Orthorhombic Co4RuWSi4 from first principles

Co4RuWSi4 was built from Co2WSi2 (I4/mmm; itself made from HfNi2Si2 by substitution) by replacing 50% of the W by Ru in an ordered pattern.

Method
We optimised the atoms and lattice with plane-wave r2SCAN in our DFT code, keeping the symmetry. For comparison we relaxed it with the hybrid HSE06 (our DFT code).

Computing times, on virtual CPUs of a shared AMD EPYC server
Method | k-points | One run
r2SCAN (our DFT code) | 7×8×8 | 78 s on 1 CPU
mBEEF (VASP) | 7×8×8 | not given
r2SCAN+rVV10 (our DFT code) | 7×8×8 | 54 s on 1 CPU
HSE06 (our DFT code) | 7×8×8 | 61 s on 8 CPUs
One run is the wall time to compute the 10-atom cell from scratch, at fixed geometry with those k-points, plus any analysis of its bands, orbitals and charges, which differs between methods.

A machine-learned potential finds that this structure, once disturbed, distorts and gains at least 30 meV per atom. The properties listed below are for a state with no moment on Co. HSE06 tends to make a metal's bands too wide and its moments too large, so a GGA is often nearer to measurement. The density of states is a broadened average over interpolated bands, and can be 20% or more from the value at the Fermi level itself.

Structure
The crystal is orthorhombic (Cmmm). Its primitive cell in JSON:
{"lattice_angstrom": [[-3.5111, 3.5111, 0.0], [-3.5091, -3.5091, 0.0], [1.7545, 1.7545, 4.9294]], "species": ["Si", "Si", "Si", "Si", "Co", "Co", "Co", "Co", "Ru", "W"], "fractional": [[0.0, 0.3826, 0.7652], [0.5, 0.8831, 0.7663], [0.5, 0.1169, 0.2337], [0.0, 0.6174, 0.2348], [0.7482, 0.5, 0.5], [0.2518, 0.0, 0.5], [0.7482, 0.0, 0.5], [0.2518, 0.5, 0.5], [0.0, 0.0, 0.0], [0.5, 0.5, 0.0]]}

Properties
Property | Method and value
Formation energy (eV/atom) | r2SCAN gives −0.042, HSE06 gives 0.068
Volume per atom (Å³) | r2SCAN gives 12.15, HSE06 gives 11.96
Bulk modulus (GPa) | HSE06 gives 241
Density of states within 0.4 eV of E_F (states/eV per atom) | r2SCAN gives 0.80, HSE06 gives 0.50

It has no band gap in r2SCAN, and the states at the Fermi level are mainly Co d and Ru d. It has none in HSE06 either. LDA in the program VASP disagrees on the formation energy, giving −0.230 eV/atom. Local-orbital AM05 in the program SIESTA disagrees on the formation energy, giving −0.225 eV/atom.

Stability
At 0 K, r2SCAN finds it unstable, with imaginary vibration at the zone centre (down to 83i cm⁻¹).